Relaxed structures: Ti2MoIrSi4

Biaxial strain was applied to Ti2MoIrSi4 in the (001) plane. Positive strain is tensile. Indices refer to the conventional cell of the ordered crystal (Pm). The atoms and the rest of the lattice relaxed, so that the only stress is the imposed one.

Ti2MoIrSi4 (Pm), -1.5% biaxial strain in the (001) plane, relaxed in PBE:
{"group": "Pm", "cell": {"a": 4.768, "b": 3.797, "c": 6.329, "beta": 91.36}, "sites": [["Ir", "1b", 0.3771, 0.5, 0.6673], ["Mo", "1a", 0.855, 0, 0.8178], ["Si", "1a", 0.1558, 0, 0.4748], ["Si", "1a", 0.3478, 0, 0.9443], ["Si", "1b", 0.645, 0.5, 0.0381], ["Si", "1b", 0.8536, 0.5, 0.5509], ["Ti", "1a", 0.6374, 0, 0.3123], ["Ti", "1b", 0.1283, 0.5, 0.1946]]}

Ti2MoIrSi4 (Pm), -3% biaxial strain in the (001) plane, relaxed in PBE:
{"group": "Pm", "cell": {"a": 4.695, "b": 3.739, "c": 6.471, "beta": 91.1}, "sites": [["Ir", "1b", 0.3738, 0.5, 0.6679], ["Mo", "1a", 0.8572, 0, 0.818], ["Si", "1a", 0.1568, 0, 0.4751], ["Si", "1a", 0.3477, 0, 0.9465], ["Si", "1b", 0.6471, 0.5, 0.037], ["Si", "1b", 0.8512, 0.5, 0.549], ["Ti", "1a", 0.6376, 0, 0.307], ["Ti", "1b", 0.1285, 0.5, 0.1996]]}

Ti2MoIrSi4 (Pm), -4.5% biaxial strain in the (001) plane, relaxed in PBE:
{"group": "Pm", "cell": {"a": 4.623, "b": 3.681, "c": 6.628, "beta": 90.89}, "sites": [["Ir", "1b", 0.3697, 0.5, 0.6692], ["Mo", "1a", 0.8585, 0, 0.8175], ["Si", "1a", 0.1583, 0, 0.4757], ["Si", "1a", 0.347, 0, 0.9488], ["Si", "1b", 0.6505, 0.5, 0.0358], ["Si", "1b", 0.8477, 0.5, 0.5471], ["Ti", "1a", 0.6382, 0, 0.3012], ["Ti", "1b", 0.1302, 0.5, 0.2047]]}

Ti2MoIrSi4 (Pm), -4.5% biaxial strain in the (001) plane, other dimensions held, relaxed in PBE:
{"group": "Pm", "cell": {"a": 4.623, "b": 3.681, "c": 6.199, "beta": 91.56}, "sites": [["Ir", "1b", 0.3747, 0.5, 0.6693], ["Mo", "1a", 0.8553, 0, 0.8181], ["Si", "1a", 0.1552, 0, 0.4709], ["Si", "1a", 0.3468, 0, 0.9492], ["Si", "1b", 0.647, 0.5, 0.0398], ["Si", "1b", 0.8529, 0.5, 0.5469], ["Ti", "1a", 0.6368, 0, 0.3118], ["Ti", "1b", 0.1313, 0.5, 0.194]]}
